Relaxed structures: BaPCl

The amount of S in strained BaPCl was varied, by putting it in place of one Cl atom in cells of 24 and 12 atoms. In each cell the atoms and the lattice normal to the strained plane relaxed.

BaPCl (Cc), under -3% of biaxial strain in the (001) plane (on the ordered crystal's own axes), relaxed in PBEsol (VASP) (doubtful):
{"group": "Cc", "cell": {"a": 8.905, "b": 4.596, "c": 9.327, "beta": 116.31}, "sites": [["Ba", "4a", 0.4979, 0.3699, 0.2468], ["Cl", "4a", 0.1514, 0.3689, 0.5237], ["P", "4a", 0.3507, 0.1347, 0.4796]]}

BaPCl (Cc), under -3% of biaxial strain in the (001) plane (on the ordered crystal's own axes), relaxed in r2SCAN (GPAW):
{"group": "Cc", "cell": {"a": 8.905, "b": 4.596, "c": 9.506, "beta": 114.95}, "sites": [["Ba", "4a", 0.0019, 0.1269, 0.2531], ["Cl", "4a", 0.3485, 0.1296, 0.978], ["P", "4a", 0.1496, 0.3684, 0.019]]}

BaPCl (Cc), under -3% of biaxial strain in the (001) plane (on the ordered crystal's own axes), relaxed in PBE (CP2K):
{"group": "Cc", "cell": {"a": 8.912, "b": 4.596, "c": 9.417, "beta": 112.03}, "sites": [["Ba", "4a", 0.0033, 0.1074, 0.2537], ["Cl", "4a", 0.3469, 0.1188, 0.9774], ["P", "4a", 0.1498, 0.3888, 0.0189]]}

S substituting for Cl in BaPCl (Cc), under -3% of biaxial strain in the (001) plane (on the ordered crystal's own axes), 12.5% S, spin-polarized, relaxed in PBEsol (VASP):
24
Lattice="-4.2173 8.1673 0.1187 -3.8978 -2.1396 -8.1986 -10.0216 -0.0029 0.3702" pbc="T T T"
Cl -8.409 4.25 -8.038
P -8.253 -0.133 -7.921
Cl -13.436 3.797 -7.859
P -13.539 -0.08 -7.818
P -15.734 3.763 -7.638
P -10.575 3.807 -7.599
Ba -9.638 6.418 -6.063
Ba -14.395 6.067 -5.969
Ba -7.525 2.289 -5.738
Ba -12.292 1.858 -5.585
S -6.939 6.045 -4.608
Cl -4.864 1.862 -3.993
Cl -11.987 5.999 -4.04
Cl -9.841 1.942 -3.795
P -6.322 0.111 -3.745
P -13.321 4.236 -3.62
P -8.19 4.725 -3.578
P -11.488 -0.664 -3.524
Ba -3.871 -0.435 -1.881
Ba -8.806 -0.106 -1.765
Ba -10.742 4.079 -1.794
Ba -5.587 4.179 -1.809
Cl -2.3 1.874 -0.574
Cl -7.381 2.132 0.042

S substituting for Cl in BaPCl (Cc), under -3% of biaxial strain in the (001) plane (on the ordered crystal's own axes), 25% S, spin-polarized, relaxed in PBEsol (VASP) (doubtful):
12
Lattice="2.1082 -4.0844 0.0059 -5.0106 0 -0.05 -0.6998 -0.3359 -16.7992" pbc="T T T"
P -3.233 -2.32 -16.641
Ba 0.271 -4.356 -14.681
Cl -4.393 -0.34 -12.838
P -0.615 -2.201 -12.443
Ba -3.148 -2.267 -10.52
Cl -1.774 -0.232 -8.63
P -1.897 -4.228 -8.285
Ba -0.505 -2.179 -6.291
S -3.048 -2.247 -4.304
P 0.847 -4.022 -4.101
Ba -1.706 -4.123 -2.107
Cl -0.304 -2.091 -0.213

S substituting for Cl in BaPCl (Cc), under -3% of biaxial strain in the (001) plane (on the ordered crystal's own axes), 25% S, spin-polarized, relaxed in r2SCAN (GPAW):
12
Lattice="2.1082 -4.0843 0.0104 -5.0111 -0.0002 -0.0895 -0.8287 -0.3843 -17.3363" pbc="T T T"
P -3.358 -2.353 -17.212
Ba 0.17 -4.418 -15.151
Cl -4.499 -0.376 -13.264
P -0.696 -2.247 -12.86
Ba -3.241 -2.284 -10.885
Cl -1.848 -0.266 -8.899
P -1.967 -4.232 -8.588
Ba -0.548 -2.211 -6.512
S -3.083 -2.259 -4.466
P 0.825 -4.032 -4.24
Ba -1.729 -4.117 -2.191
Cl -0.306 -2.102 -0.215
